Relaxed structures: ScZr3Si4

Biaxial strain was applied to ScZr3Si4 in the (001) plane. Positive strain is tensile. Indices refer to the conventional cell of the ordered crystal (Imm2). The atoms and the rest of the lattice relaxed, so that the only stress is the imposed one.

ScZr3Si4 (Imm2), +1% biaxial strain in the (001) plane, relaxed in PBE (GPAW):
{"group": "Imm2", "cell": {"a": 3.839, "b": 7.576, "c": 9.916}, "sites": [["Sc", "2a", 0, 0, 0.6442], ["Si", "2a", 0, 0, 0.9203], ["Si", "2b", 0, 0.5, 0.9188], ["Si", "4d", 0, 0.251, 0.0799], ["Zr", "2b", 0, 0.5, 0.642], ["Zr", "4d", 0, 0.2495, 0.3574]]}

ScZr3Si4 (Imm2), +2% biaxial strain in the (001) plane, relaxed in PBE (GPAW):
{"group": "Imm2", "cell": {"a": 3.877, "b": 7.651, "c": 9.874}, "sites": [["Sc", "2a", 0, 0, 0.6431], ["Si", "2a", 0, 0, 0.9198], ["Si", "2b", 0, 0.5, 0.9184], ["Si", "4d", 0, 0.2507, 0.0803], ["Zr", "2b", 0, 0.5, 0.6409], ["Zr", "4d", 0, 0.2493, 0.3586]]}

ScZr3Si4 (Imm2), +3% biaxial strain in the (001) plane, relaxed in PBE (GPAW):
{"group": "Imm2", "cell": {"a": 3.915, "b": 7.726, "c": 9.834}, "sites": [["Sc", "2a", 0, 0, 0.6421], ["Si", "2a", 0, 0, 0.9194], ["Si", "2b", 0, 0.5, 0.9179], ["Si", "4d", 0, 0.2504, 0.0807], ["Zr", "2b", 0, 0.5, 0.6398], ["Zr", "4d", 0, 0.2491, 0.3597]]}

ScZr3Si4 (Imm2), +3% biaxial strain in the (001) plane, other dimensions held, relaxed in PBE (GPAW):
{"group": "Imm2", "cell": {"a": 3.915, "b": 7.726, "c": 9.959}, "sites": [["Sc", "2a", 0, 0, 0.6427], ["Si", "2a", 0, 0, 0.9197], ["Si", "2b", 0, 0.5, 0.9177], ["Si", "4d", 0, 0.2504, 0.0806], ["Zr", "2b", 0, 0.5, 0.6403], ["Zr", "4d", 0, 0.2492, 0.3592]]}
